Relaxed structures: CuIn

One point defect at a time was put into CuIn: In vacancy; In interstitial; He interstitial. The perfect cell has 24 atoms. Its lattice was held, and the atoms relaxed.

CuIn (I4/m), relaxed in r2SCAN:
{"group": "I4/m", "cell": {"a": 9.396, "c": 3.457}, "sites": [["Cu", "8h", 0.0827, 0.6081, 0], ["In", "8h", 0.122, 0.1925, 0]]}

CuIn (I4/m), relaxed in PBEsol:
{"group": "I4/m", "cell": {"a": 9.41, "c": 3.35}, "sites": [["Cu", "8h", 0.0821, 0.6105, 0], ["In", "8h", 0.1209, 0.1903, 0]]}

A neutral In vacancy in CuIn (I4/m), 24-atom cell, relaxed in r2SCAN:
23
Lattice="4.6981 4.6981 5.1862 -4.6981 4.6981 5.1862 -4.6981 -4.6981 5.1862" pbc="T T T"
In 1.085 1.826 3.458
In -2.8 3.413 5.03
Cu -3.918 0.975 5.147
In -3.554 -2.941 5.224
Cu 1.02 3.937 5.196
Cu -3.678 -0.761 6.905
Cu -5.739 0.793 6.871
In -1.844 1.169 6.917
In 1.144 1.757 6.877
Cu -0.789 3.657 6.909
Cu 0.78 5.673 6.954
Cu -5.401 -0.897 8.644
Cu -3.954 1.108 8.644
In -5.902 2.996 8.644
In -2.948 3.628 8.644
Cu 0.999 3.883 8.644
Cu -1.011 5.458 8.644
In -1.107 7.617 10.332
Cu -5.739 0.793 10.416
In -1.844 1.169 10.37
Cu -0.789 3.657 10.379
In -5.805 2.919 12.142
In -2.8 3.413 12.257

A neutral In vacancy in CuIn (I4/m), 24-atom cell, relaxed in PBEsol:
23
Lattice="4.705 4.705 5.0252 -4.705 4.705 5.0252 -4.705 -4.705 5.0252" pbc="T T T"
In 1.061 1.817 3.35
Cu -3.917 1.009 4.949
In -2.819 3.439 4.897
In -3.569 -2.98 5.05
Cu 1.039 3.95 5.06
Cu -5.755 0.791 6.628
Cu -3.666 -0.755 6.666
In -1.833 1.156 6.698
In 1.136 1.725 6.675
Cu -0.779 3.632 6.718
Cu 0.788 5.714 6.776
Cu -5.405 -0.908 8.375
Cu -3.975 1.116 8.375
In -5.895 3.023 8.375
In -2.972 3.631 8.375
Cu 1.039 3.887 8.375
Cu -1.059 5.462 8.375
Cu -0.779 3.632 10.033
In -1.1 7.65 10.013
Cu -5.755 0.791 10.122
In -1.833 1.156 10.052
In -5.805 2.945 11.763
In -2.819 3.439 11.854

A neutral In interstitial in CuIn (I4/m), 24-atom cell, relaxed in r2SCAN:
25
Lattice="4.6981 4.6981 5.1862 -4.6981 4.6981 5.1862 -4.6981 -4.6981 5.1862" pbc="T T T"
In -1.49 0.963 2.966
In 1.2 1.864 3.481
In -2.992 3.783 4.82
In -3.631 0.752 4.853
In -3.551 -2.785 5.144
Cu 0.928 3.871 5.319
In 1.1 1.612 6.664
Cu -1.107 3.512 6.747
Cu -3.852 2.408 6.823
Cu 0.793 5.766 6.847
Cu -5.669 0.708 6.865
Cu -3.681 -0.795 6.977
In -1.651 0.975 7.311
Cu 0.869 3.697 8.193
Cu -1.078 5.385 8.424
In -5.951 2.764 8.57
Cu -5.457 -1.052 8.674
Cu -3.949 0.949 8.794
In -2.987 3.653 8.89
Cu -0.791 3.609 10.3
In -1.187 7.553 10.277
Cu -5.759 0.783 10.436
In -1.761 1.05 10.355
In -5.82 2.879 12.058
In -2.835 3.518 12.106

A neutral In interstitial in CuIn (I4/m), 24-atom cell, relaxed in PBEsol:
25
Lattice="4.705 4.705 5.0252 -4.705 4.705 5.0252 -4.705 -4.705 5.0252" pbc="T T T"
In -1.35 0.926 2.957
In 1.286 1.947 3.297
In -3.684 0.799 4.566
In -3.099 3.891 4.658
In -3.573 -2.744 5.032
Cu 0.986 3.879 5.238
In 1.059 1.508 6.414
Cu -1.167 3.349 6.407
Cu -3.858 2.347 6.597
Cu -3.747 -0.717 6.738
Cu -5.708 0.719 6.691
Cu 0.903 5.812 6.702
In -1.695 0.928 7.115
Cu 0.791 3.625 7.868
Cu -1.13 5.341 7.959
In -5.991 2.757 8.35
Cu -5.451 -1.058 8.534
Cu -3.974 0.972 8.607
In -3.063 3.712 8.61
Cu -0.807 3.659 9.904
In -1.201 7.567 9.991
In -1.719 1.058 10.056
Cu -5.776 0.77 10.248
In -5.7 2.971 11.636
In -2.73 3.489 11.757

A neutral He interstitial in CuIn (I4/m), 24-atom cell, relaxed in r2SCAN:
{"group": "I4/m", "cell": {"a": 9.396, "c": 10.372}, "sites": [["Cu", "8h", 0.0848, 0.6097, 0], ["Cu", "16i", 0.0804, 0.6083, 0.3357], ["He", "2b", 0, 0, 0.5], ["In", "8h", 0.1222, 0.1932, 0], ["In", "16i", 0.1231, 0.1942, 0.3262]]}

A neutral He interstitial in CuIn (I4/m), 24-atom cell, relaxed in PBEsol:
{"group": "I4/m", "cell": {"a": 9.41, "c": 10.05}, "sites": [["Cu", "8h", 0.0842, 0.6128, 0], ["Cu", "16i", 0.0795, 0.6105, 0.3361], ["He", "2b", 0, 0, 0.5], ["In", "8h", 0.1208, 0.1908, 0], ["In", "16i", 0.1225, 0.1923, 0.3259]]}
